Relaxed structures: Hf3N4

In Hf3N4, one Hf atom in 12 was replaced by Cr, Pd or Ba. All runs used one cell of 28 atoms, in which the atoms and the lattice relaxed.

Cr substituting for Hf in Hf3N4 (I-43d), 1 in 12, spin-polarized, relaxed in r2SCAN:
28
Lattice="0 0 6.6806 -0.0086 6.6532 0 -6.7584 0.0086 0" pbc="T T T"
Hf -1.672 3.988 0.023
Hf -5.103 5.993 0.023
N -3.74 3.594 0.513
N -3.035 6.387 0.513
N -5.463 1.274 1.164
Cr -3.384 1.664 1.158
N -1.304 2.054 1.164
Hf -0.955 0.002 1.617
Hf -5.812 3.326 1.617
N -1.309 4.547 2.086
N -5.466 5.434 2.086
Hf -3.388 4.991 2.539
N -2.933 0.473 2.894
N -3.834 2.855 2.894
Hf -5.109 0.812 3.278
Hf -1.659 2.516 3.278
N -0.428 0.408 3.704
N -6.339 2.92 3.704
Hf -0.009 4.986 4.198
N -2.149 4.584 4.614
N -4.626 5.397 4.614
Hf -2.595 0.052 5.074
Hf -4.172 3.276 5.074
N -4.688 1.217 5.333
N -2.079 2.111 5.333
Hf -0.004 1.66 5.749
N -6.298 3.745 6.232
N -0.478 6.236 6.232

Cr substituting for Hf in Hf3N4 (I-43d), 1 in 12, spin-polarized, relaxed in PBEsol:
28
Lattice="0 0 6.6385 -0.0051 6.5879 0 -6.6703 0.0051 0" pbc="T T T"
Hf -1.656 3.988 0.015
Hf -5.026 5.892 0.015
N -3.715 3.601 0.537
N -2.968 6.279 0.537
N -5.419 1.239 1.128
Cr -3.339 1.646 1.137
N -1.258 2.053 1.128
Hf -0.917 0.003 1.612
Hf -5.76 3.288 1.612
N -1.244 4.47 2.103
N -5.439 5.41 2.103
Hf -3.341 4.94 2.522
N -2.864 0.5 2.844
N -3.813 2.792 2.844
Hf -5.035 0.815 3.265
Hf -1.642 2.477 3.265
N -0.462 0.44 3.722
N -6.215 2.851 3.722
Hf -0.006 4.937 4.152
N -2.147 4.507 4.539
N -4.535 5.373 4.539
Hf -2.558 0.049 5.038
Hf -4.119 3.242 5.038
N -4.592 1.171 5.341
N -2.085 2.121 5.341
Hf -0.003 1.643 5.73
N -6.178 3.744 6.167
N -0.504 6.135 6.167

Cr substituting for Hf in Hf3N4 (I-43d), 1 in 12, spin-polarized, relaxed in r2SCAN+rVV10:
28
Lattice="0 0 6.6634 -0.0083 6.6259 0 -6.7218 0.0084 0" pbc="T T T"
Hf -1.664 3.994 0.019
Hf -5.075 5.946 0.019
N -3.729 3.602 0.517
N -3.01 6.338 0.517
Cr -3.365 1.657 1.142
N -5.445 1.261 1.153
N -1.285 2.053 1.153
Hf -0.935 0.003 1.617
Hf -5.796 3.311 1.617
N -1.285 4.52 2.091
N -5.454 5.42 2.091
Hf -3.369 4.97 2.53
N -2.907 0.48 2.875
N -3.823 2.834 2.875
Hf -5.078 0.815 3.273
Hf -1.653 2.499 3.273
N -0.437 0.419 3.709
N -6.293 2.895 3.709
Hf -0.008 4.966 4.177
N -2.146 4.556 4.586
N -4.593 5.384 4.586
Hf -2.581 0.051 5.061
Hf -4.149 3.263 5.061
N -4.65 1.202 5.335
N -2.081 2.112 5.335
Hf -0.004 1.653 5.745
N -6.252 3.744 6.209
N -0.487 6.196 6.209

Cr substituting for Hf in Hf3N4 (I-43d), 1 in 12, spin-polarized, relaxed in HSE06:
28
Lattice="0 0 6.6719 -0.009 6.6349 0 -6.7342 0.0091 0" pbc="T T T"
Hf -1.666 3.99 0.021
Hf -5.086 5.964 0.021
N -3.731 3.591 0.522
N -3.021 6.363 0.522
Cr -3.372 1.66 1.146
N -5.45 1.265 1.157
N -1.293 2.055 1.157
Hf -0.941 0.003 1.618
Hf -5.803 3.316 1.618
N -1.29 4.529 2.093
N -5.462 5.425 2.093
Hf -3.376 4.977 2.532
N -2.916 0.486 2.872
N -3.827 2.833 2.872
Hf -5.09 0.815 3.279
Hf -1.653 2.504 3.279
N -0.439 0.419 3.713
N -6.304 2.9 3.713
Hf -0.009 4.973 4.184
N -2.152 4.561 4.594
N -4.6 5.393 4.594
Hf -2.586 0.053 5.066
Hf -4.157 3.266 5.066
N -4.66 1.206 5.34
N -2.083 2.113 5.34
Hf -0.004 1.655 5.748
N -6.265 3.747 6.218
N -0.487 6.208 6.218

Pd substituting for Hf in Hf3N4 (I-43d), 1 in 12, relaxed in r2SCAN:
{"group": "P-4", "cell": {"a": 6.719, "c": 6.713}, "sites": [["Hf", "1d", 0.5, 0.5, 0.5], ["Hf", "2g", 0, 0.5, 0.2647], ["Hf", "4h", 0.12, 0.7549, 0.6418], ["Hf", "4h", 0.254, 0.3535, 0.8801], ["N", "4h", 0.0545, 0.6834, 0.9614], ["N", "4h", 0.0718, 0.8073, 0.3304], ["N", "4h", 0.1857, 0.4423, 0.5723], ["N", "4h", 0.3129, 0.4282, 0.192], ["Pd", "1a", 0, 0, 0]]}

Pd substituting for Hf in Hf3N4 (I-43d), 1 in 12, relaxed in PBEsol:
{"group": "P-4", "cell": {"a": 6.653, "c": 6.683}, "sites": [["Hf", "1d", 0.5, 0.5, 0.5], ["Hf", "2g", 0, 0.5, 0.2645], ["Hf", "4h", 0.1198, 0.7552, 0.6413], ["Hf", "4h", 0.2534, 0.3573, 0.8794], ["N", "4h", 0.0568, 0.6802, 0.9642], ["N", "4h", 0.0763, 0.8106, 0.3273], ["N", "4h", 0.1817, 0.4378, 0.567], ["N", "4h", 0.3179, 0.4246, 0.1952], ["Pd", "1a", 0, 0, 0]]}

Pd substituting for Hf in Hf3N4 (I-43d), 1 in 12, relaxed in r2SCAN+rVV10:
{"group": "P-4", "cell": {"a": 6.693, "c": 6.698}, "sites": [["Hf", "1d", 0.5, 0.5, 0.5], ["Hf", "2g", 0, 0.5, 0.2644], ["Hf", "4h", 0.1199, 0.755, 0.6416], ["Hf", "4h", 0.2538, 0.3552, 0.8798], ["N", "4h", 0.0553, 0.6823, 0.9619], ["N", "4h", 0.073, 0.8084, 0.3292], ["N", "4h", 0.1845, 0.441, 0.5705], ["N", "4h", 0.3144, 0.4273, 0.1929], ["Pd", "1a", 0, 0, 0]]}

Pd substituting for Hf in Hf3N4 (I-43d), 1 in 12, relaxed in HSE06:
{"group": "P-4", "cell": {"a": 6.719, "c": 6.677}, "sites": [["Hf", "1d", 0.5, 0.5, 0.5], ["Hf", "2g", 0, 0.5, 0.2642], ["Hf", "4h", 0.1205, 0.7539, 0.6412], ["Hf", "4h", 0.2547, 0.3531, 0.8798], ["N", "4h", 0.0539, 0.6861, 0.9628], ["N", "4h", 0.071, 0.8092, 0.3271], ["N", "4h", 0.1852, 0.441, 0.5711], ["N", "4h", 0.313, 0.428, 0.1923], ["Pd", "1a", 0, 0, 0]]}

Ba substituting for Hf in Hf3N4 (I-43d), 1 in 12, relaxed in r2SCAN:
28
Lattice="0 0 6.9253 0.2806 7.1561 0 -6.7562 -0.2732 0" pbc="T T T"
N -3.713 4.014 0.204
N -2.635 6.444 0.204
Ba -3.314 1.651 1.019
N -5.974 1.312 1.475
N -0.654 1.99 1.475
Hf -5.886 3.583 1.664
Hf -0.462 6.875 1.664
N -1.068 4.846 2.078
N -5.28 5.612 2.078
Hf -3.174 5.229 2.825
N -3.197 0.117 3.197
N -3.431 3.185 3.197
Hf -5.223 0.622 3.58
Hf -1.405 2.68 3.58
N -0.482 0.355 3.842
N -6.147 2.947 3.842
Hf 0.204 5.366 4.321
N -1.805 5.021 4.747
N -4.543 5.438 4.747
Hf -2.411 0.054 5.143
Hf -4.217 3.248 5.143
N -4.689 1.126 5.535
N -1.939 2.176 5.535
Hf 0.064 1.788 6.271
N -6.333 3.668 6.517
N -0.015 6.791 6.517
Hf -1.698 4.56 6.777
Hf -4.65 5.898 6.777

Ba substituting for Hf in Hf3N4 (I-43d), 1 in 12, relaxed in PBEsol:
28
Lattice="0 0 6.8178 0.0763 6.9356 0 -6.6435 -0.0763 0" pbc="T T T"
N -3.805 4.052 0.38
N -2.736 6.273 0.38
Ba -3.309 1.695 0.918
N -5.946 1.397 1.349
N -0.672 1.992 1.349
Hf -5.786 3.582 1.709
Hf -0.755 6.743 1.709
N -1.161 4.642 2.126
N -5.38 5.683 2.126
Hf -3.27 5.162 2.623
N -2.928 0.291 3.072
N -3.69 3.098 3.072
Hf -5.042 0.812 3.467
Hf -1.575 2.578 3.467
N -0.449 0.417 3.856
N -6.168 2.972 3.856
Hf 0.051 5.201 4.276
N -2.021 4.771 4.659
N -4.52 5.554 4.659
Hf -2.432 -0.005 5.11
Hf -4.186 3.394 5.11
N -4.596 1.193 5.469
N -2.021 2.196 5.469
Hf 0.013 1.733 5.996
N -6.205 3.848 6.349
N -0.336 6.477 6.349
Hf -1.683 4.431 6.718
Hf -4.858 5.893 6.718

Ba substituting for Hf in Hf3N4 (I-43d), 1 in 12, relaxed in r2SCAN+rVV10:
28
Lattice="0 0 6.8684 0.2043 7.0688 0 -6.7031 -0.1999 0" pbc="T T T"
N -3.745 4.026 0.282
N -2.663 6.375 0.282
Ba -3.307 1.666 0.978
N -5.95 1.342 1.421
N -0.663 1.99 1.421
Hf -5.821 3.579 1.674
Hf -0.588 6.821 1.674
N -1.099 4.761 2.093
N -5.31 5.639 2.093
Hf -3.204 5.2 2.73
N -3.081 0.176 3.136
N -3.532 3.156 3.136
Hf -5.147 0.683 3.521
Hf -1.466 2.649 3.521
N -0.466 0.382 3.843
N -6.147 2.95 3.843
Hf 0.147 5.3 4.299
N -1.879 4.921 4.706
N -4.529 5.479 4.706
Hf -2.409 0.034 5.121
Hf -4.204 3.298 5.121
N -4.642 1.144 5.495
N -1.971 2.188 5.495
Hf 0.045 1.766 6.144
N -6.272 3.73 6.44
N -0.137 6.67 6.44
Hf -1.693 4.502 6.741
Hf -4.716 5.899 6.741

Ba substituting for Hf in Hf3N4 (I-43d), 1 in 12, relaxed in HSE06:
28
Lattice="0 0 6.9015 0.2361 7.1116 0 -6.724 -0.2308 0" pbc="T T T"
N -3.726 4.019 0.243
N -2.656 6.415 0.243
Ba -3.309 1.661 0.993
N -5.968 1.331 1.45
N -0.651 1.991 1.45
Hf -5.85 3.582 1.673
Hf -0.532 6.852 1.673
N -1.085 4.805 2.091
N -5.297 5.629 2.091
Hf -3.191 5.217 2.785
N -3.131 0.152 3.162
N -3.488 3.17 3.162
Hf -5.179 0.658 3.551
Hf -1.439 2.664 3.551
N -0.471 0.369 3.845
N -6.147 2.954 3.845
Hf 0.171 5.332 4.312
N -1.847 4.971 4.729
N -4.535 5.463 4.729
Hf -2.412 0.047 5.136
Hf -4.207 3.276 5.136
N -4.662 1.139 5.518
N -1.956 2.183 5.518
Hf 0.053 1.777 6.213
N -6.294 3.708 6.483
N -0.088 6.726 6.483
Hf -1.696 4.541 6.764
Hf -4.686 5.893 6.764
